Trigonal NaRhS2 from first principles

NaRhS2 was modelled from AgRhS2 (R-3m) by replacing Ag by Na.

How was it computed?
VASP relaxed the cell in HSE06, with PBE PAW potentials (Na_pv, S, Rh_pv), a 450 eV cutoff, Gaussian smearing of 0.1 eV, 25% exact exchange screened at 0.2 1/Å, and energies, forces and stresses corrected to twice the k-points along each axis by r2SCAN's change. A copy was also relaxed with r2SCAN (VASP) and the machine-learned potential PET-OMat-S.

Computing times, on virtual CPUs of a shared Intel Xeon server
Method | k-points | One run
HSE06 (VASP) | 4×4×4 | not given
r2SCAN (VASP) | 12×12×12 | not given
PET-OMat-S | n/a | under 1 s on 1 CPU
PBEsol+DMFT (w2dynamics) | 10×10×10 | 6.5 min on 8 CPUs
One run is the wall time to compute the 4-atom cell from scratch, at fixed geometry with those k-points, plus any analysis of its bands, orbitals and charges, which differs between methods. Semilocal runs correct the energies, forces and stresses of HSE06 (VASP) for a coarse k-mesh, and a single run's time leaves them out. DMFT's k-points and times are for primitive cells, which can have fewer atoms, and one run covers its bands and all the iterations of its loop.

A machine-learned potential finds that this structure, once disturbed, distorts and gains at least 168 meV per atom. The formation energy's elemental references include the S8 molecule. The HSE06 k-mesh is coarse, which can put its gap about 0.05 eV off.

Where are the atoms?
The crystal is trigonal (R-3m). Its primitive cell in POSCAR format:
NaRhS2
1.0
1.7954 3.1097 0
-1.7954 3.1097 0
0 -2.0731 7.5115
S Rh Na
2 1 1
Direct
0.115 0.115 0.3449
0.885 0.885 0.6551
0.5 0.5 0.5
0 0 0

Rh has 6 S at 2.38 Å.

What does the calculation predict?
Property | HSE06 | r2SCAN | PET-OMat-S
Band gap (eV) | 1.58 | 0.78 | n/a
Formation energy (eV/atom) | −0.736 | −0.692 | −0.559
Volume per atom (Å³) | 20.97 | 21.20 | 21.59
Harmonic-mean electron mass (m_e) | n/a | 0.307 | n/a
Harmonic-mean hole mass (m_e) | n/a | 1.30 | n/a
Highest TO phonon at Γ (cm⁻¹) | n/a | n/a | 343

In HSE06 the gap is indirect. Dynamical mean-field theory (PBEsol+DMFT in w2dynamics; U = 4.5 eV and J = 0.67 eV on Rh d; a static U of 3 eV on S p) describes the paramagnet at 600 K. Such results depend on U and J, and a gap is typically 0.6 eV off. The paramagnet is an insulator, whose states are 48% Rh d just below the gap and 34% just above. It has a gap of about 1.2 eV and no large unscreened d moment.

What is known of its stability?
At 0 K, PBEsol in the program VASP finds it unstable, with imaginary vibration at the zone centre (down to 88i cm⁻¹).